Relaxed structures: PuGe3

Films of PuGe3 with (111) faces were cut to different thicknesses. Each has the bulk's composition, and bare surfaces. The in-plane lattice was held at the bulk's, and all atoms relaxed.

PuGe3 (Pm-3m), spin-polarized, not the ground state, relaxed in PBEsol:
{"group": "Pm-3m", "cell": {"a": 4.181}, "sites": [["Ge", "3c", 0, 0.5, 0.5], ["Pu", "1a", 0, 0, 0]]}

The (111) surface of PuGe3 (Pm-3m), 4.8 Å film, spin-polarized, not the ground state, relaxed in PBEsol:
8
Lattice="5.9131 0 0 -2.9565 5.1209 0 0 0 15.4139" pbc="T T F"
Pu 2.957 1.707 6.338
Ge 0 1.664 6.58
Ge -1.515 4.289 6.58
Ge 1.515 4.289 6.58
Ge 1.441 0.832 8.834
Ge 4.472 0.832 8.834
Ge 2.957 3.457 8.834
Pu 0 3.414 9.076

The (111) surface of PuGe3 (Pm-3m), 7.2 Å film, spin-polarized, not the ground state, relaxed in PBEsol:
12
Lattice="5.9131 0 0 -2.9565 5.1209 0 0 0 17.8278" pbc="T T F"
Ge 0 1.585 6.45
Ge -1.584 4.329 6.45
Ge 1.584 4.329 6.45
Pu 2.957 1.707 6.592
Ge 1.478 0.853 8.914
Ge 4.435 0.853 8.914
Pu 0 3.414 8.914
Ge 2.957 3.414 8.914
Pu 0 0 11.236
Ge 2.957 0.122 11.378
Ge 1.584 2.499 11.378
Ge 4.329 2.499 11.378

The (111) surface of PuGe3 (Pm-3m), 9.7 Å film, spin-polarized, not the ground state, relaxed in PBEsol:
16
Lattice="5.9131 0 0 -2.9565 5.1209 0 0 0 20.2417" pbc="T T F"
Ge 0 1.594 6.458
Ge -1.576 4.324 6.458
Ge 1.576 4.324 6.458
Pu 2.957 1.707 6.569
Ge 1.436 0.829 8.851
Ge 4.477 0.829 8.851
Ge 2.957 3.463 8.851
Pu 0 3.414 8.988
Pu 0 0 11.254
Ge -1.436 2.585 11.391
Ge 1.436 2.585 11.391
Ge 0 5.072 11.391
Pu 2.957 1.707 13.672
Ge 0 1.82 13.783
Ge -1.38 4.211 13.783
Ge 1.38 4.211 13.783
